Relaxed structures from a DFT study of Ba on Ga's site in ZnInGaO4 (R3m)

They can include metastable forms and reference structures, such as a clean host or a free molecule. Learned potentials proposed many of the starting structures, and made any amorphous part.

A periodic cell (BaGa8In9O36Zn9, charge -1), relaxed in r2SCAN:
63
Lattice="-4.966 -8.6013 0 4.966 -8.6013 0 -1.6553 -4.7785 8.5883" pbc="T T T"
Zn 4.929 -8.572 0.008
Zn -1.674 -8.549 0.025
Zn -0.021 -5.709 0.033
Zn 1.612 -2.862 0.026
O -1.733 -12.47 0.54
O 0.007 -9.45 0.539
O 0.013 -15.22 0.608
O 3.266 -9.591 0.607
O -3.321 -9.54 0.556
O 1.665 -6.684 0.555
O -1.745 -6.607 0.595
O -0.106 -3.769 0.594
Ba 1.871 -12.54 2.115
O -0.189 -11.348 2.326
O -0.003 -17.19 2.417
O -0.001 -5.723 2.384
O -1.661 -14.329 2.54
Ga -1.664 -12.416 2.524
O -3.267 -11.438 2.506
Ga -0.002 -9.536 2.522
O -1.649 -8.636 2.512
O 1.657 -8.583 2.536
Ga -0.057 -15.351 2.626
Ga -3.333 -9.533 2.556
Ga 3.344 -9.463 2.626
Ga -1.601 -6.776 2.58
Ga 1.647 -6.674 2.552
Ga 0.112 -3.811 2.578
O 1.654 -14.794 2.894
O 3.714 -11.224 2.891
O -3.36 -15.253 4.476
O -4.835 -12.579 4.496
O -1.609 -12.403 4.478
O 0.016 -9.591 4.476
O -3.348 -9.525 4.488
O -1.444 -6.704 4.497
O -1.656 -17.976 4.577
O -0.149 -15.366 4.578
O 1.62 -12.392 4.587
In 1.67 -14.341 5.358
In 3.334 -11.461 5.357
In -3.273 -11.461 5.485
In -1.632 -8.619 5.481
In -1.696 -14.296 5.566
In 0.028 -11.473 5.648
In 1.61 -8.569 5.567
In 0.021 -5.733 5.711
In -0.07 -17.15 5.869
O -4.979 -10.641 6.46
O -3.195 -7.551 6.458
O 0.006 -13.411 6.609
O -1.665 -10.493 6.642
O 1.696 -10.485 6.608
O -1.668 -4.757 6.627
O -1.868 -16.113 6.65
O -3.289 -13.311 6.668
O -0.038 -7.679 6.668
O -0.018 -17.179 8.248
Zn -5.03 -10.624 8.355
Zn -3.234 -7.522 8.353
Zn 0.017 -13.363 8.547
Zn 1.659 -10.519 8.543
Zn -1.8 -16.154 8.577

A periodic cell (BaGa8In9O36Zn9, charge +1), relaxed in r2SCAN:
63
Lattice="-4.966 -8.6013 0 4.966 -8.6013 0 -1.6553 -4.7785 8.5883" pbc="T T T"
Zn -0.359 -11.243 0
Zn 1.69 -8.57 0.014
Zn 3.241 -5.717 0.01
Zn -4.916 -8.698 0.064
Zn -3.279 -6.16 0.066
O -0.179 -15.389 0.455
O -1.855 -12.451 0.48
O 3.319 -9.562 0.542
O 0.005 -9.384 0.486
O -1.444 -6.723 0.501
O -3.184 -9.546 0.582
O 1.617 -6.671 0.559
O 0.108 -3.801 0.576
O 2.443 -12.05 1.151
O -0.456 -11.224 2.105
O -3.341 -6.463 2.099
Ga -1.867 -12.376 2.445
O 3.182 -11.579 2.385
O -0.049 -17.373 2.467
Ga -0.13 -15.531 2.461
O -1.638 -14.315 2.471
Ga 3.248 -9.616 2.524
Ga -3.268 -9.532 2.524
Ga -0.003 -9.502 2.478
O 1.673 -8.592 2.486
Ga -1.578 -6.75 2.478
Ga 1.669 -6.678 2.498
Ga -0.024 -3.84 2.524
O -3.426 -11.421 2.619
O 0.024 -5.72 2.59
O -1.611 -8.599 2.694
Ba 1.045 -12.869 2.93
O -3.251 -15.299 4.443
O 0.029 -15.276 4.428
O -1.546 -12.396 4.414
O 0.102 -9.649 4.437
O -1.729 -6.548 4.434
O -1.628 -18.228 4.475
O -5.056 -12.326 4.474
O -3.352 -9.522 4.476
O 1.751 -12.373 5.035
In -1.609 -8.572 5.322
In 0.015 -5.697 5.426
In -1.624 -14.317 5.505
In -3.28 -11.442 5.455
In 1.682 -8.586 5.51
In -0.011 -17.182 5.554
In 1.717 -14.326 5.811
In 0.017 -11.41 5.775
In 3.375 -11.424 5.844
O -3.302 -13.337 6.489
O -1.675 -10.423 6.547
O -0.026 -7.612 6.479
O -3.267 -7.686 6.552
O -1.633 -16.229 6.674
O -0.063 -13.415 6.66
O 1.67 -10.34 6.69
O -1.477 -4.858 6.732
O -4.893 -10.456 6.76
Zn -3.278 -13.333 8.429
Zn -0.037 -7.57 8.417
Zn -3.013 -7.541 8.396
Zn -1.606 -10.433 8.494

A periodic cell (BaGa8In9O36Zn9, atomic moments summing to 0.9 μB), relaxed in r2SCAN:
63
Lattice="-4.966 -8.6013 0 4.966 -8.6013 0 -1.6553 -4.7785 8.5883" pbc="T T T"
Zn -4.94 -8.618 0.038
Zn 1.649 -8.579 0
Zn -3.301 -5.848 0.015
Zn 3.285 -5.747 0
Zn -1.551 -2.822 0.014
O 1.638 -12.415 0.11
O -0.066 -15.305 0.508
O -1.731 -12.474 0.517
O 0 -9.472 0.516
O 3.287 -9.495 0.506
O -1.58 -6.72 0.516
O 0.062 -3.88 0.515
O -3.274 -9.582 0.574
O 1.64 -6.685 0.567
O 1.653 -14.748 2.335
O 3.676 -11.256 2.331
O -0.398 -11.24 2.317
O 0.018 -17.213 2.48
Ga -0.039 -15.364 2.544
O -1.65 -14.346 2.521
Ga -1.746 -12.436 2.514
Ba 1.632 -12.404 2.533
Ga -3.303 -9.565 2.537
Ga -0.039 -9.474 2.515
Ga 3.354 -9.486 2.544
O 1.664 -8.606 2.518
Ga -1.613 -6.75 2.52
Ga 1.654 -6.692 2.518
O 0.002 -5.738 2.529
Ga 0.074 -3.834 2.52
O -3.319 -11.465 2.579
O -1.667 -8.599 2.579
O -1.647 -18.173 4.509
O -3.307 -15.298 4.456
O 0.014 -15.298 4.51
O -5.013 -12.436 4.486
O -1.609 -12.443 4.477
O 0.036 -9.594 4.476
O -3.339 -9.545 4.488
O -1.672 -6.65 4.487
O 1.666 -12.437 4.844
In -1.657 -14.34 5.532
In -3.31 -11.484 5.484
In -1.644 -8.6 5.484
In 1.655 -8.604 5.533
In -0.001 -5.738 5.529
In -0.006 -17.203 5.633
In 1.663 -14.372 5.705
In -0.027 -11.457 5.678
In 3.341 -11.463 5.705
O -1.699 -16.225 6.611
O -3.316 -13.377 6.568
O -4.92 -10.543 6.631
O -1.689 -10.496 6.581
O 1.647 -10.454 6.65
O -3.264 -7.675 6.631
O -0.008 -7.647 6.569
O -0.058 -13.407 6.651
O -1.588 -4.821 6.681
Zn -3.32 -13.379 8.52
Zn -1.648 -10.521 8.536
Zn -0.007 -7.643 8.52
Zn -1.784 -16.178 8.579

A periodic cell (BaGa8In9O36Zn9, charge -1), relaxed in r2SCAN:
63
Lattice="-4.966 -8.6013 0 4.966 -8.6013 0 -1.6553 -4.7785 8.5883" pbc="T T T"
Zn -1.689 -14.285 0.015
Zn 1.681 -14.28 0.006
O 1.741 -12.325 0.03
Zn -0.002 -11.419 0.01
Zn 1.595 -8.58 0.02
Zn -0.038 -17.124 0.085
O -0.013 -15.171 0.48
O -1.655 -12.395 0.521
O -0.078 -9.475 0.546
O -1.659 -6.727 0.535
O -3.389 -9.615 0.572
O 3.227 -9.529 0.583
O 1.629 -6.657 0.554
O -0.015 -3.856 0.554
O 0.017 -16.925 2.413
O 1.692 -14.394 2.445
O -0.06 -11.354 2.41
Ga 0.035 -15.122 2.542
O -1.665 -14.307 2.499
Ga -1.519 -12.423 2.533
Ba 2.233 -12.052 2.461
Ga -3.578 -9.684 2.534
Ga -0.116 -9.509 2.509
O 1.621 -8.572 2.515
Ga -1.695 -6.756 2.508
Ga 1.628 -6.66 2.52
O -0.027 -5.727 2.474
Ga 0.257 -3.84 2.539
O -0.446 -2.138 2.518
O -3.1 -11.553 2.613
Ga 3.409 -9.271 2.583
O -1.793 -8.643 2.57
O -1.723 -18.124 4.511
O -3.338 -15.248 4.459
O -0.02 -15.244 4.518
O -1.587 -12.437 4.527
O -3.448 -9.555 4.477
O -0.017 -9.555 4.463
O -1.654 -6.65 4.451
O -0.094 -3.882 4.479
O 1.657 -12.367 4.769
In -1.697 -8.605 5.4
In -3.339 -11.485 5.468
In 1.606 -8.561 5.538
In -1.676 -14.313 5.575
In 1.636 -14.297 5.569
In -0.039 -5.736 5.58
In -0.046 -17.17 5.684
In -0.027 -11.446 5.658
In 3.292 -11.448 5.76
O -3.245 -7.607 6.504
O -1.742 -16.194 6.602
O -3.357 -13.359 6.602
O -4.952 -10.545 6.599
O -1.723 -10.474 6.579
O -0.064 -7.652 6.585
O -0.051 -13.389 6.678
O 1.6 -10.409 6.66
O -1.65 -4.812 6.71
Zn -3.151 -7.521 8.407
Zn -1.704 -10.525 8.545
Zn 0.001 -7.669 8.543
Zn -3.428 -13.402 8.571

A periodic cell (BaGa24In25O100Zn25, charge -1), relaxed in r2SCAN:
175
Lattice="-8.2766 -4.7785 8.5883 0 9.557 8.5883 -8.2766 4.7785 -8.5883" pbc="T T T"
O -8.273 4.771 -6.15
Ga -9.915 3.826 -6.072
Ga -6.631 3.824 -6.07
Ga -8.274 6.665 -6.073
O -9.897 3.835 -4.13
O -6.652 3.836 -4.127
O -8.273 6.646 -4.13
In -13.238 1.902 -3.06
In -9.939 1.9 -3.121
In -6.612 1.901 -3.12
In -3.309 1.906 -3.054
In -11.593 4.766 -3.113
In -4.956 4.768 -3.119
In -9.928 7.649 -3.113
In -6.619 7.65 -3.121
In -8.271 10.505 -3.061
In -8.275 4.774 -2.856
O -8.278 2.75 -2.076
O -10.025 5.783 -2.07
O -6.524 5.787 -2.075
O -11.585 2.858 -2.028
O -4.967 2.863 -2.025
O -8.272 8.596 -2.028
O -8.274 4.773 -0.202
Zn -8.277 2.76 -0.129
Zn -11.59 2.859 -0.06
Zn -4.961 2.862 -0.062
Zn -10.018 5.782 -0.124
Zn -6.534 5.782 -0.126
Zn -8.274 8.603 -0.06
O -13.253 1.895 0.52
O -9.959 1.896 0.509
O -6.593 1.904 0.514
O -3.3 1.902 0.523
O -11.606 4.748 0.503
O -4.949 4.753 0.515
O -9.919 7.674 0.503
O -6.627 7.671 0.511
O -8.27 10.524 0.521
Ba -8.265 4.763 2.299
Ga -11.61 -0.988 2.486
Ga -8.274 -0.957 2.509
Ga -4.937 -0.989 2.486
O -9.968 -0.08 2.485
O -6.579 -0.08 2.474
O -13.246 -0.013 2.493
O -3.301 -0.011 2.484
Ga -9.985 1.8 2.514
Ga -6.564 1.803 2.519
Ga -13.238 1.904 2.487
Ga -3.31 1.907 2.489
O -8.275 2.393 2.537
O -14.903 2.854 2.479
O -11.584 2.859 2.454
O -4.964 2.862 2.468
O -1.643 2.856 2.484
Ga -14.926 4.759 2.481
Ga -11.689 4.773 2.516
Ga -4.849 4.777 2.521
Ga -1.616 4.761 2.485
O -13.316 5.727 2.468
O -3.224 5.73 2.474
O -10.317 5.953 2.507
O -6.218 5.961 2.536
Ga -13.235 7.636 2.498
Ga -3.312 7.638 2.51
Ga -9.983 7.731 2.516
Ga -6.558 7.739 2.518
O -8.273 8.596 2.456
O -11.623 8.661 2.468
O -4.921 8.665 2.486
Ga -11.591 10.539 2.483
Ga -8.273 10.506 2.487
Ga -4.955 10.542 2.487
O -9.929 11.472 2.479
O -6.617 11.472 2.494
O -11.589 -0.984 4.443
O -4.961 -0.982 4.442
O -13.221 1.919 4.419
O -3.323 1.914 4.422
O -14.909 4.779 4.437
O -1.635 4.779 4.441
O -13.231 7.633 4.442
O -11.599 10.515 4.438
O -8.277 10.483 4.419
O -4.947 10.521 4.444
O -8.274 -0.955 4.453
O -9.986 1.887 4.488
O -6.563 1.884 4.489
O -11.619 4.738 4.484
O -4.919 4.735 4.49
O -3.314 7.635 4.454
O -9.917 7.686 4.484
O -6.632 7.696 4.49
O -8.275 4.772 4.722
In -8.275 -2.874 5.517
In -9.941 -0.01 5.528
In -6.609 -0.011 5.531
In -13.245 5.723 5.523
In -3.3 5.721 5.532
In -14.893 8.593 5.507
In -11.584 8.601 5.522
In -4.967 8.607 5.529
In -1.653 8.596 5.518
In -8.276 2.841 5.564
In -11.6 2.851 5.563
In -4.947 2.85 5.559
In -9.941 5.734 5.579
In -6.604 5.738 5.564
In -8.274 8.612 5.562
O -9.924 -1.925 6.58
O -6.623 -1.927 6.579
O -11.601 0.922 6.594
O -8.276 0.935 6.588
O -4.951 0.921 6.592
O -13.267 3.823 6.588
O -9.975 3.788 6.639
O -6.575 3.791 6.631
O -3.278 3.82 6.592
O -14.895 6.692 6.574
O -11.598 6.691 6.591
O -8.273 6.737 6.638
O -4.953 6.692 6.588
O -1.647 6.691 6.58
O -13.248 9.545 6.575
O -3.299 9.549 6.581
O -9.949 9.571 6.587
O -6.604 9.578 6.593
Zn -9.923 -1.922 8.546
Zn -6.628 -1.925 8.547
Zn -8.275 0.955 8.549
Zn -13.243 3.829 8.546
Zn -14.896 6.696 8.539
Zn -4.969 6.684 8.549
Zn -1.651 6.696 8.549
Zn -13.25 9.548 8.539
Zn -9.941 9.547 8.544
Zn -3.3 9.55 8.547
Zn -11.582 0.945 8.555
Zn -4.969 0.944 8.552
Zn -9.941 3.81 8.582
Zn -6.612 3.814 8.573
Zn -3.306 3.829 8.552
Zn -11.582 6.683 8.554
Zn -8.274 6.697 8.58
Zn -6.611 9.552 8.554
O -8.276 -2.874 9.116
O -9.916 -0.018 9.101
O -6.635 -0.019 9.098
O -11.604 2.855 9.134
O -8.274 2.861 9.131
O -4.952 2.855 9.127
O -13.247 5.748 9.104
O -9.93 5.728 9.13
O -6.619 5.728 9.13
O -3.306 5.751 9.099
O -14.893 8.595 9.121
O -11.605 8.592 9.104
O -8.277 8.615 9.132
O -4.946 8.59 9.101
O -1.653 8.598 9.117
O -8.271 0.956 11.058
Ga -8.273 2.864 11.092
O -9.929 3.816 11.075
O -6.618 3.816 11.078
Ga -9.925 5.726 11.094
Ga -6.622 5.726 11.091
O -11.577 6.679 11.053
O -8.273 6.685 11.074
O -4.969 6.677 11.058
O -8.276 2.86 13.036
O -9.93 5.729 13.037
O -6.619 5.729 13.035
O -8.27 4.77 15.168
Zn -8.273 4.772 17.143

A periodic cell (BaGa8In9O36Zn9, charge -1), relaxed in r2SCAN:
63
Lattice="-4.966 -8.6013 0 4.966 -8.6013 0 -1.6553 -4.7785 8.5883" pbc="T T T"
Zn -0.027 -17.179 0.057
O -0.037 -15.242 0.525
O -1.695 -12.457 0.525
O -0.039 -9.486 0.541
O -1.652 -6.724 0.53
O -0.003 -3.88 0.529
O -3.341 -9.608 0.574
O 3.239 -9.531 0.556
O 1.643 -6.695 0.555
Ba 1.985 -12.245 2.332
O 0.029 -17.096 2.424
O -0.199 -11.336 2.388
O 1.663 -14.585 2.481
O -1.666 -14.344 2.528
Ga -1.629 -12.441 2.517
Ga -0.068 -9.517 2.512
O 1.641 -8.606 2.533
Ga -1.652 -6.765 2.515
Ga 1.637 -6.697 2.518
O -0.012 -5.753 2.453
Ga 0.178 -3.861 2.538
O -0.901 -2.429 2.536
Ga -0.008 -15.266 2.566
O -3.208 -11.496 2.565
Ga -3.397 -9.6 2.554
Ga 3.382 -9.378 2.606
O -1.722 -8.638 2.563
O -3.347 -15.278 4.452
O -0.027 -15.321 4.533
O -4.982 -12.527 4.488
O -1.618 -12.444 4.488
O -3.409 -9.556 4.496
O 0.001 -9.575 4.466
O -1.616 -6.674 4.459
O -1.666 -18.09 4.558
O 1.656 -12.403 4.719
In -1.668 -8.619 5.441
In -1.677 -14.334 5.53
In 1.653 -14.326 5.544
In -3.32 -11.499 5.479
In 1.62 -8.586 5.541
In -0.012 -11.471 5.626
In 3.314 -11.472 5.626
In -0.017 -5.756 5.601
In -0.033 -17.19 5.822
O -3.205 -7.603 6.527
O -1.786 -16.172 6.61
O -3.323 -13.379 6.603
O -0.048 -13.408 6.631
O -4.95 -10.621 6.582
O -1.693 -10.507 6.578
O 1.631 -10.458 6.634
O -0.042 -7.672 6.598
O -1.64 -4.812 6.683
O 0.028 -17.167 8.433
Zn -3.161 -7.541 8.447
Zn -4.978 -10.558 8.549
Zn -1.676 -10.547 8.542
Zn -1.726 -16.204 8.576
Zn -3.377 -13.402 8.552
Zn -0.037 -13.376 8.563
Zn 1.629 -10.517 8.57
Zn -0.012 -7.675 8.553

A periodic cell (BaGa8In9O36Zn9, charge -1), relaxed in r2SCAN:
63
Lattice="-4.966 -8.6013 0 4.966 -8.6013 0 -1.6553 -4.7785 8.5883" pbc="T T T"
Zn -0.012 -17.177 0.022
Zn -3.318 -11.449 0.002
Zn -1.661 -8.557 0.005
Zn 0.005 -5.715 0.003
O -1.708 -12.464 0.539
O 0.01 -9.477 0.53
O -0.018 -3.807 0.535
O 0.009 -15.237 0.582
O -3.298 -9.539 0.577
O 3.28 -9.535 0.559
O 1.669 -6.685 0.555
O -1.678 -6.636 0.561
Ba 1.708 -12.522 2.223
O -0.001 -17.209 2.443
O -0.292 -11.29 2.398
O 0.008 -5.718 2.424
O -1.649 -14.33 2.535
Ga -1.71 -12.418 2.529
O -3.297 -11.441 2.533
Ga -0.016 -9.504 2.53
O -1.643 -8.609 2.53
O 1.657 -8.587 2.535
Ga 1.655 -6.674 2.527
Ga 0.082 -3.811 2.54
Ga -0.052 -15.371 2.607
O 3.656 -11.257 2.612
Ga -3.314 -9.53 2.559
Ga 3.341 -9.482 2.586
Ga -1.592 -6.751 2.564
O 1.657 -14.818 2.747
O -1.641 -18.071 4.547
O -3.347 -15.254 4.455
O -4.925 -12.505 4.484
O -1.636 -12.424 4.488
O 0.018 -9.567 4.492
O -3.344 -9.513 4.496
O -1.515 -6.678 4.507
O -0.096 -15.357 4.569
O 1.629 -12.404 4.664
In 1.666 -14.339 5.47
In -3.296 -11.459 5.477
In 3.311 -11.469 5.492
In -1.632 -8.602 5.505
In 1.631 -8.579 5.533
In -1.687 -14.31 5.551
In 0.001 -11.463 5.637
In 0.017 -5.723 5.648
In -0.042 -17.17 5.833
O -4.962 -10.621 6.509
O -3.201 -7.574 6.532
O -1.82 -16.157 6.611
O -0.022 -13.403 6.615
O -3.302 -13.33 6.639
O -1.671 -10.498 6.617
O 1.671 -10.471 6.623
O -0.006 -7.655 6.642
O -1.647 -4.769 6.652
O -0.015 -17.178 8.333
Zn -4.98 -10.607 8.422
Zn -1.779 -16.168 8.545
Zn -3.234 -7.554 8.461
Zn 0.007 -13.367 8.55
Zn 1.666 -10.517 8.558

A periodic cell (BaGa8In9O36Zn9, net moment 1 μB), relaxed in HSE06:
63
Lattice="-4.966 -8.6013 0 4.966 -8.6013 0 -1.6553 -4.7785 8.5883" pbc="T T T"
Zn -4.95 -8.613 0.03
O 1.651 -12.423 0.121
O -0.069 -15.306 0.516
O -1.724 -12.464 0.526
O -0.004 -9.483 0.526
O 3.286 -9.494 0.515
O -1.578 -6.722 0.521
O 0.064 -3.881 0.521
O -3.286 -9.576 0.585
O 1.643 -6.686 0.582
O 1.655 -14.766 2.349
O 3.686 -11.254 2.347
O -0.365 -11.26 2.355
O 0.01 -17.21 2.503
Ga -0.041 -15.361 2.547
O -1.65 -14.341 2.523
Ga -1.736 -12.43 2.527
Ba 1.656 -12.425 2.497
Ga -3.305 -9.564 2.54
Ga -0.039 -9.488 2.527
Ga 3.349 -9.489 2.547
O 1.66 -8.608 2.523
Ga -1.612 -6.76 2.535
Ga 1.655 -6.692 2.53
O -0.002 -5.736 2.54
Ga 0.081 -3.831 2.535
O -3.312 -11.465 2.568
O -1.662 -8.606 2.567
O -1.656 -18.166 4.512
O -3.307 -15.297 4.469
O 0.004 -15.292 4.513
O -4.997 -12.431 4.504
O -1.633 -12.443 4.493
O 0.025 -9.572 4.492
O -3.331 -9.549 4.489
O -1.667 -6.665 4.504
O 1.668 -12.435 4.794
In -1.66 -14.336 5.536
In -3.31 -11.48 5.503
In -1.648 -8.6 5.503
In 1.651 -8.602 5.536
In -0.003 -5.735 5.529
In -0.007 -17.202 5.574
In -0.021 -11.46 5.638
In 1.657 -14.357 5.681
In 3.328 -11.464 5.681
O -1.683 -16.234 6.602
O -3.322 -13.381 6.575
O -0.053 -13.396 6.634
O -4.937 -10.525 6.619
O -1.679 -10.502 6.575
O 1.641 -10.463 6.634
O -3.288 -7.667 6.62
O -0.007 -7.639 6.575
O -1.599 -4.813 6.667
Zn -3.318 -13.381 8.53
Zn -1.639 -10.527 8.538
Zn -0.006 -7.645 8.53
Zn -1.847 -16.14 8.557
Zn -0.014 -13.355 8.579
Zn -4.958 -10.72 8.58
Zn 1.623 -10.519 8.579
Zn -3.128 -7.552 8.58

A periodic cell (BaGa8In9O36Zn9, charge -1), relaxed in HSE06:
63
Lattice="-4.966 -8.6013 0 4.966 -8.6013 0 -1.6553 -4.7785 8.5883" pbc="T T T"
Zn -1.664 -8.566 0.01
Zn -0.014 -5.716 0.012
Zn 1.629 -2.861 0.009
O -1.706 -12.458 0.539
O 0.014 -9.481 0.539
O 0.008 -15.257 0.574
O 3.293 -9.565 0.575
O -3.314 -9.545 0.58
O 1.656 -6.681 0.57
O -1.699 -6.632 0.563
O -0.064 -3.797 0.563
Ba 1.755 -12.471 2.197
O -0.271 -11.3 2.411
O -0.002 -5.722 2.431
O 0.006 -17.194 2.475
O -1.646 -14.334 2.523
Ga -1.695 -12.418 2.532
O -3.288 -11.457 2.505
Ga -0.016 -9.509 2.533
O -1.644 -8.609 2.501
O 1.668 -8.593 2.527
Ga 1.651 -6.676 2.54
Ga -0.043 -15.359 2.61
Ga -3.316 -9.542 2.558
Ga 3.358 -9.467 2.61
Ga -1.613 -6.755 2.561
Ga 0.088 -3.811 2.561
O 1.651 -14.761 2.763
O 3.689 -11.233 2.763
O -3.345 -15.26 4.464
O -4.885 -12.527 4.5
O -1.631 -12.424 4.492
O 0.021 -9.562 4.492
O -3.309 -9.546 4.48
O -1.515 -6.693 4.5
O -1.651 -18.033 4.579
O -0.098 -15.341 4.578
O 1.633 -12.4 4.652
In 1.667 -14.337 5.438
In 3.327 -11.461 5.441
In -3.282 -11.465 5.493
In -1.634 -8.61 5.495
In -1.682 -14.301 5.557
In 0.012 -11.464 5.638
In 1.622 -8.579 5.557
In 0.017 -5.732 5.642
In -0.057 -17.158 5.835
O -4.963 -10.613 6.487
O -3.213 -7.579 6.487
O -1.826 -16.137 6.609
O -0.013 -13.395 6.617
O -3.301 -13.338 6.641
O -1.664 -10.495 6.616
O 1.671 -10.477 6.618
O -0.02 -7.657 6.64
O -1.647 -4.772 6.619
O -0.021 -17.178 8.319
Zn -5.001 -10.606 8.403
Zn -3.238 -7.55 8.403
Zn -1.787 -16.16 8.539
Zn 0.018 -13.366 8.562
Zn 3.298 -13.36 8.58
Zn 1.661 -10.519 8.565

A periodic cell (BaGa8In9O36Zn9, net moment 1 μB), relaxed in HSE06:
63
Lattice="-4.966 -8.6013 0 4.966 -8.6013 0 -1.6553 -4.7785 8.5883" pbc="T T T"
Zn -4.954 -8.601 0.016
O 1.659 -12.417 0.076
O -0.064 -15.294 0.517
O -1.684 -12.443 0.533
O 0.012 -9.511 0.534
O 3.29 -9.496 0.518
O -1.578 -6.704 0.515
O 0.053 -3.864 0.519
O -3.294 -9.554 0.581
O 1.649 -6.676 0.578
O 1.657 -14.753 2.372
Ba 1.639 -12.417 2.44
O 3.67 -11.252 2.394
O 0.008 -17.199 2.516
Ga -0.042 -15.35 2.541
O -1.651 -14.326 2.52
Ga -1.735 -12.416 2.537
O -3.313 -11.454 2.534
O -0.362 -11.249 2.475
Ga -3.302 -9.548 2.537
Ga -0.034 -9.477 2.538
Ga 3.349 -9.48 2.542
O -1.655 -8.59 2.539
O 1.661 -8.593 2.515
Ga -1.608 -6.744 2.538
Ga 1.654 -6.678 2.532
O -0.001 -5.721 2.532
Ga 0.077 -3.818 2.54
O -1.661 -18.148 4.508
O -3.312 -15.281 4.468
O 0 -15.273 4.506
O -4.983 -12.424 4.505
O -1.66 -12.438 4.503
O -3.318 -9.543 4.481
O 0.022 -9.529 4.503
O -1.656 -6.655 4.503
O 1.662 -12.419 4.749
In -0.003 -17.19 5.549
In -1.661 -14.321 5.54
In -3.311 -11.469 5.525
In -1.645 -8.582 5.52
In 1.649 -8.586 5.544
In 0 -5.723 5.548
In -0.026 -11.442 5.612
In 3.325 -11.447 5.649
In 1.654 -14.34 5.655
O -1.677 -16.222 6.582
O -3.32 -13.374 6.6
O -0.044 -13.377 6.63
O -4.942 -10.51 6.608
O -1.674 -10.488 6.578
O 1.641 -10.459 6.628
O -3.292 -7.65 6.605
O -0.002 -7.622 6.6
O -1.614 -4.79 6.655
Zn -1.831 -16.136 8.512
Zn -1.633 -10.513 8.539
Zn -3.307 -13.376 8.558
Zn -0.009 -13.345 8.578
Zn -4.957 -10.716 8.562
Zn 1.627 -10.506 8.574
Zn 0.003 -7.632 8.56
Zn -3.129 -7.545 8.556

A periodic cell (BaGa8In9O36Zn9, charge +1), relaxed in HSE06:
63
Lattice="-4.966 -8.6013 0 4.966 -8.6013 0 -1.6553 -4.7785 8.5883" pbc="T T T"
Zn -4.914 -8.669 0.044
Zn 1.685 -8.58 0.007
Zn -3.284 -6.176 0.042
Zn 3.251 -5.723 0.002
O -0.15 -15.369 0.472
O -1.816 -12.452 0.485
O 3.334 -9.537 0.545
O 0.008 -9.407 0.491
O -1.478 -6.736 0.496
O -3.207 -9.551 0.579
O 1.631 -6.681 0.562
O 0.108 -3.815 0.568
O 2.495 -11.993 1.19
O -0.463 -11.216 2.132
O -3.334 -6.407 2.129
O 3.217 -11.547 2.373
O -0.044 -17.348 2.485
Ga -0.107 -15.505 2.48
O -1.64 -14.321 2.479
Ga -1.851 -12.382 2.46
Ga 3.257 -9.588 2.521
Ga -3.28 -9.546 2.524
Ga -0.018 -9.499 2.494
O 1.662 -8.599 2.492
Ga -1.591 -6.762 2.493
Ga 1.667 -6.682 2.501
Ga -0.015 -3.852 2.521
O -3.42 -11.434 2.596
O 0.013 -5.732 2.558
O -1.628 -8.606 2.654
Ba 1.073 -12.835 2.911
O -3.268 -15.297 4.447
O 0.027 -15.276 4.443
O -1.562 -12.397 4.429
O -1.636 -18.221 4.475
O -5.045 -12.345 4.471
O 0.076 -9.63 4.455
O -3.344 -9.532 4.479
O -1.713 -6.58 4.452
O 1.738 -12.377 5.035
In -1.621 -8.582 5.36
In 0.009 -5.705 5.445
In -0.01 -17.19 5.541
In -1.628 -14.317 5.491
In -3.289 -11.445 5.463
In 1.673 -8.589 5.509
In 1.707 -14.329 5.788
In 0.008 -11.414 5.771
In 3.37 -11.422 5.803
O -3.304 -13.346 6.489
O -0.025 -7.616 6.492
O -1.639 -16.231 6.644
O -1.681 -10.441 6.556
O -3.282 -7.682 6.551
O -0.064 -13.418 6.651
O -4.905 -10.465 6.728
O 1.665 -10.356 6.675
O -1.498 -4.85 6.707
Zn -3.273 -13.35 8.44
Zn -0.022 -7.59 8.439
Zn -2.988 -7.513 8.394
Zn -1.614 -10.461 8.515
Zn -2.018 -16.014 8.566

A periodic cell (BaGa8In9O36Zn9, charge +1), relaxed in DD-RSH-CAM:
63
Lattice="-4.966 -8.6013 0 4.966 -8.6013 0 -1.6553 -4.7785 8.5883" pbc="T T T"
Zn -4.914 -8.661 0.044
Zn 1.675 -8.58 0.01
Zn -3.286 -6.183 0.04
Zn 3.256 -5.727 0.006
O -0.139 -15.366 0.485
O -1.806 -12.457 0.498
O 3.337 -9.522 0.546
O 0.001 -9.412 0.497
O -1.492 -6.742 0.5
O -3.217 -9.558 0.584
O 1.631 -6.681 0.568
O 0.112 -3.821 0.569
O 2.537 -11.958 1.211
O -0.475 -11.212 2.153
O -3.333 -6.374 2.154
O 3.264 -11.514 2.367
O -0.036 -17.332 2.487
Ga -0.096 -15.489 2.489
O -1.645 -14.326 2.479
Ga -1.844 -12.388 2.472
Ga -3.282 -9.551 2.524
Ga 3.267 -9.57 2.516
Ga -0.027 -9.497 2.497
O 1.658 -8.603 2.485
Ga -1.6 -6.764 2.498
Ga 1.661 -6.686 2.503
O 0.006 -5.737 2.54
Ga -0.003 -3.856 2.519
O -3.414 -11.441 2.586
O -1.635 -8.604 2.633
Ba 1.096 -12.788 2.897
O -3.274 -15.3 4.442
O 0.019 -15.278 4.448
O -1.574 -12.407 4.435
O -1.637 -18.214 4.47
O -5.039 -12.36 4.467
O 0.069 -9.621 4.455
O -3.341 -9.539 4.475
O -1.702 -6.595 4.455
O 1.723 -12.386 5.043
In -1.625 -8.589 5.369
In -0.006 -17.195 5.533
In -1.633 -14.32 5.491
In -3.292 -11.447 5.463
In 1.669 -8.595 5.508
In 0.007 -5.711 5.454
In 1.7 -14.337 5.773
In 0 -11.417 5.766
In 3.365 -11.427 5.781
O -3.309 -13.35 6.484
O -3.283 -7.68 6.545
O -0.022 -7.621 6.489
O -1.644 -16.236 6.628
O -0.069 -13.421 6.645
O -1.682 -10.449 6.552
O -4.917 -10.479 6.708
O 1.661 -10.362 6.667
O -1.506 -4.853 6.698
Zn -3.279 -13.355 8.445
Zn -2.967 -7.498 8.395
Zn -1.621 -10.47 8.527
Zn -0.016 -7.605 8.451
Zn -2.031 -16.012 8.566
